HfTi2Os3Al6 (Imm2)

This crystal was derived from TiRuAl2 (F-43m) by replacing 33.3% of the Ti by Hf in an ordered pattern, then replacing Ru by Os.

How was it computed?
Structure relaxed by r2SCAN in our DFT code. Relaxed separately: the hybrid HSE06 (our DFT code) and PBEsol (our DFT code).

Computing times, on virtual CPUs of a shared AMD EPYC server
Method | k-points | One run
r2SCAN (our DFT code) | 6×6×6 | 1.9 min on 1 CPU
r2SCAN (VASP) | 6×6×6 | not given
PBEsol (our DFT code) | 6×6×6 | 59 s on 1 CPU
MS2 (GPAW) | 6×6×6 | not given
PBEsol0 (VASP) | 3×3×3 | not given
HSE06 (our DFT code) | 4×4×4 | 1.7 min on 2 CPUs
PBEsol+DMFT (w2dynamics) | 8×8×8 | not given
One run is the wall time to compute the 12-atom cell from scratch, at fixed geometry with those k-points, plus any analysis of its bands, orbitals and charges, which differs between methods. Semilocal runs correct the energies, forces and stresses of HSE06 (our DFT code) for a coarse k-mesh, and a single run's time leaves them out. DMFT's k-points and times are for primitive cells, which can have fewer atoms, and one run covers its bands and all the iterations of its loop.

Spin-orbit coupling is left out of the properties listed below, though the crystal holds Os. The HSE06 k-mesh is coarse, which can put its gap about 0.05 eV off.

Where are the atoms?
The crystal is orthorhombic (Imm2). Its primitive cell in extended XYZ format, in Å:
12
Lattice="-3.0829 0 -3.0829 0 -6.2387 0 -6.1646 3.1194 3.0816" pbc="T T T"
Al 0 -3.105 0
Al -3.049 -0.01 -0.034
Al -6.198 -3.129 0.032
Al -1.541 -4.548 -1.541
Al -4.669 -1.625 -1.497
Al -4.578 1.495 1.495
Hf 0 -0.002 0
Ti -3.104 -3.115 0.021
Ti -6.144 0.004 -0.022
Os -1.541 -1.646 -1.541
Os -4.655 -4.637 -1.51
Os -4.592 -1.517 1.509

What does the calculation predict?
Band gap (eV): r2SCAN gives 0.34, HSE06 gives 0.58, PBEsol gives 0.18
Formation energy (eV/atom): r2SCAN gives −0.563, HSE06 gives −0.594, PBEsol gives −0.479
Volume per atom (Å³): r2SCAN gives 14.82, HSE06 gives 14.72, PBEsol gives 14.69
Bulk modulus (GPa): PBEsol gives 183
Shear modulus (GPa): PBEsol gives 49
Debye temperature from elasticity (K): PBEsol gives 313

In r2SCAN the gap is direct; the conduction edge is mainly Al s and Ti d. Dynamical mean-field theory (PBEsol+DMFT in w2dynamics; U = 3.7 eV and J = 0.57 eV on Ti d) describes the paramagnet at 600 K. Such results depend on U and J. The paramagnet is a semimetal, or has a gap too narrow to survive at this temperature. It has no large unscreened d moment.

What is known of its stability?
At 0 K, r2SCAN finds no imaginary vibration at the zone centre.